Computed properties of CdZn3Pb2O8 (R-3m)

CdZn3Pb2O8 was modelled from CdZn3Sn2O8 (R-3m; itself made from Zn2SnO4 by substitution) by replacing Sn by Pb.

How was it computed?
Structure relaxed by r2SCAN in our DFT code. Also run on that structure: the hybrid HSE06 (our DFT code). Relaxed separately: PBEsol (our DFT code).

Computing times, on virtual CPUs of a shared AMD EPYC server
Method | k-points | One run
r2SCAN (our DFT code) | 5×5×5 | 37 s on 1 CPU
PBEsol (our DFT code) | 5×5×5 | 29 s on 1 CPU
r2SCAN+rVV10 (our DFT code) | 5×5×5 | 93 s on 2 CPUs
LMBJ (VASP) | 5×5×5 | not given
HSE06 (our DFT code) | 3×3×3 | 48 s on 1 CPU
HISS (our DFT code) | 3×3×3 | 57 s on 1 CPU
One run is the wall time to compute the 14-atom cell from scratch, at fixed geometry with those k-points, plus any analysis of its bands, orbitals and charges, which differs between methods.

Spin-orbit coupling is left out of the properties listed below, though the crystal holds Pb.

What does the calculation predict?
Property | Method and value
Band gap (eV) | r2SCAN gives 0.00, HSE06 gives 0.70, PBEsol gives 0.00
Formation energy (eV/atom) | r2SCAN gives −1.233, PBEsol gives −1.098
Volume per atom (Å³) | r2SCAN gives 12.76, PBEsol gives 12.73
Bulk modulus (GPa) | PBEsol gives 142
Shear modulus (GPa) | PBEsol gives 34
Debye temperature from elasticity (K) | PBEsol gives 297

It has no band gap in r2SCAN. The hybrid HISS in our DFT code disagrees on the band gap, giving 1.52 eV.

What is known of its stability?
At 0 K, r2SCAN finds no imaginary vibration at the zone centre.

Where are the atoms?
The crystal is trigonal (R-3m). Its primitive cell in POSCAR format:
CdZn3Pb2O8
1.0
3.1576 1.8231 5.1738
-3.1576 1.8231 5.1738
0 -3.6461 5.1738
O Zn Cd Pb
8 3 1 2
Direct
0.7496 0.7496 0.2169
0.7573 0.7573 0.7573
0.7496 0.2169 0.7496
0.2169 0.7496 0.7496
0.2504 0.2504 0.7831
0.2427 0.2427 0.2427
0.2504 0.7831 0.2504
0.7831 0.2504 0.2504
0 0 0.5
0 0.5 0
0.5 0 0
0 0 0
0.6217 0.6217 0.6217
0.3783 0.3783 0.3783